Relaxed structures: Zn

Hydrostatic pressure was applied to Zn. The atoms and the lattice relaxed at each pressure.

Zn (P63/mmc), relaxed in SCAN (VASP):
{"group": "P6_3/mmc", "cell": {"a": 2.577, "c": 5.027}, "sites": [["Zn", "2c", "1/3", "2/3", 0.25]]}

Zn (P63/mmc), at 5 GPa, relaxed in r2SCAN (VASP):
{"group": "P6_3/mmc", "cell": {"a": 2.569, "c": 4.822}, "sites": [["Zn", "2c", "1/3", "2/3", 0.25]]}

Zn (P63/mmc), at 5 GPa, relaxed in PBEsol (VASP):
{"group": "P6_3/mmc", "cell": {"a": 2.56, "c": 4.789}, "sites": [["Zn", "2c", "1/3", "2/3", 0.25]]}

Zn (P63/mmc), at 5 GPa, relaxed in PBE (Quantum ESPRESSO):
{"group": "P6_3/mmc", "cell": {"a": 2.594, "c": 4.935}, "sites": [["Zn", "2c", "1/3", "2/3", 0.25]]}

Zn (P63/mmc), at 5 GPa, relaxed in SCAN (VASP):
{"group": "P6_3/mmc", "cell": {"a": 2.544, "c": 4.827}, "sites": [["Zn", "2c", "1/3", "2/3", 0.25]]}

Zn (P63/mmc), at 10 GPa, relaxed in r2SCAN (VASP):
{"group": "P6_3/mmc", "cell": {"a": 2.544, "c": 4.717}, "sites": [["Zn", "2c", "1/3", "2/3", 0.25]]}

Zn (P63/mmc), at 10 GPa, relaxed in PBEsol (VASP):
{"group": "P6_3/mmc", "cell": {"a": 2.535, "c": 4.685}, "sites": [["Zn", "2c", "1/3", "2/3", 0.25]]}

Zn (P63/mmc), at 10 GPa, relaxed in PBE (Quantum ESPRESSO):
{"group": "P6_3/mmc", "cell": {"a": 2.57, "c": 4.78}, "sites": [["Zn", "2c", "1/3", "2/3", 0.25]]}

Zn (P63/mmc), at 15 GPa, relaxed in r2SCAN (VASP):
{"group": "P6_3/mmc", "cell": {"a": 2.609, "c": 4.248}, "sites": [["Zn", "2c", "1/3", "2/3", 0.25]]}

Zn (P63/mmc), at 15 GPa, relaxed in PBEsol (VASP):
{"group": "P6_3/mmc", "cell": {"a": 2.597, "c": 4.24}, "sites": [["Zn", "2c", "1/3", "2/3", 0.25]]}

Zn (P63/mmc), at 15 GPa, relaxed in PBE (Quantum ESPRESSO):
{"group": "P6_3/mmc", "cell": {"a": 2.637, "c": 4.292}, "sites": [["Zn", "2c", "1/3", "2/3", 0.25]]}

Zn (P63/mmc), at 15 GPa, relaxed in SCAN (VASP):
{"group": "P6_3/mmc", "cell": {"a": 2.598, "c": 4.181}, "sites": [["Zn", "2c", "1/3", "2/3", 0.25]]}
